Trigonal CsLaSe2 from first principles

The starting structure is a calculated one, made by putting other elements into a structure from the Materials Project or the Crystallography Open Database and relaxing it with the learned potential PET-OMat.

How was it computed?
The geometry is from r2SCAN (VASP, 450 eV cutoff) under symmetry constraints. Single-point runs followed with the hybrid HSE06 (VASP).

Computing times, on virtual CPUs of a shared Intel Xeon server
Method | k-points | One run
r2SCAN (VASP) | 8×8×8 | 3.3 min on 1 CPU
LAK (VASP) | 8×8×8 | 4.7 min on 1 CPU
r2SCAN-L (VASP) | 8×8×8 | 2.4 min on 2 CPUs
HSE06 (VASP) | 4×4×4 | 2.2 min on 4 CPUs
HSE03 (VASP) | 4×4×4 | 2.4 min on 4 CPUs
One run is the wall time to compute the 4-atom cell from scratch, at fixed geometry with those k-points, plus any analysis of its bands, orbitals and charges, which differs between methods.

For the thermal conductivity, force constants were fitted to randomly displaced supercells, with k-meshes of their own, for the phonons' Boltzmann equation with three-phonon, four-phonon and isotope scattering. The crystal is perfect, ordered and at its 0 K volume, and conduction and scattering by electrons are left out. With r2SCAN or PBEsol, half of about 90 measured crystals came within a fifth and nine in ten within a factor of 2, not counting the softest and most anharmonic, for which no value is given. Where no program gave Born charges under r2SCAN, PBEsol's were used, which in eleven tests changed a value by up to 4%. A learned potential lacks long-range dipole forces, and is typically 10 to 25% from DFT.

Where are the atoms?
The crystal is trigonal (R-3m). Its primitive cell in extended XYZ format, in Å:
4
Lattice="2.2423 3.8839 0 -2.2423 3.8839 0 0 -2.5892 8.3771" pbc="T T T"
Se 0 0 5.79
Se 0 5.178 2.587
Cs 0 0 0
La 0 2.589 4.189

What is known of its stability?
At 0 K, r2SCAN finds no imaginary vibration at the zone centre.

What does the calculation predict?
Property | Method and value
Band gap (eV) | r2SCAN gives 2.54, HSE06 gives 2.96
Formation energy (eV/atom) | r2SCAN gives −2.100
Volume per atom (Å³) | r2SCAN gives 36.48
Mean lattice thermal conductivity at 300 K (W/(m K)) | r2SCAN gives 2.10

In r2SCAN the gap is indirect; the valence edge is mainly Se p; the conduction edge is mainly La d. LDA in the program GPAW has no result, as it didn't converge within the allowed steps.